Relaxed structures: ZnEr

In ZnEr, every Er atom was replaced by Sc, Y or Ag. Each began in the structure of ZnEr, and the atoms and the lattice relaxed within its symmetry.

ZnEr (Pm-3m), spin-polarized, relaxed in PBE (VASP):
{"group": "Pm-3m", "cell": {"a": 3.583}, "sites": [["Er", "1b", 0.5, 0.5, 0.5], ["Zn", "1a", 0, 0, 0]]}

ZnEr (Pm-3m), spin-polarized, relaxed in r2SCAN (VASP):
{"group": "Pm-3m", "cell": {"a": 3.52}, "sites": [["Er", "1b", 0.5, 0.5, 0.5], ["Zn", "1a", 0, 0, 0]]}

ZnSc (Pm-3m), relaxed in PBE (VASP):
{"group": "Pm-3m", "cell": {"a": 3.354}, "sites": [["Sc", "1b", 0.5, 0.5, 0.5], ["Zn", "1a", 0, 0, 0]]}

ZnAg (Pm-3m), relaxed in PBE (VASP):
{"group": "Pm-3m", "cell": {"a": 3.185}, "sites": [["Ag", "1b", 0.5, 0.5, 0.5], ["Zn", "1a", 0, 0, 0]]}

ZnSc (Pm-3m), held on the lattice of ZnEr, relaxed in PBE (VASP):
{"group": "Pm-3m", "cell": {"a": 3.583}, "sites": [["Sc", "1b", 0.5, 0.5, 0.5], ["Zn", "1a", 0, 0, 0]]}

ZnSc (Pm-3m), held on the lattice of ZnEr, relaxed in r2SCAN (VASP):
{"group": "Pm-3m", "cell": {"a": 3.521}, "sites": [["Sc", "1b", 0.5, 0.5, 0.5], ["Zn", "1a", 0, 0, 0]]}
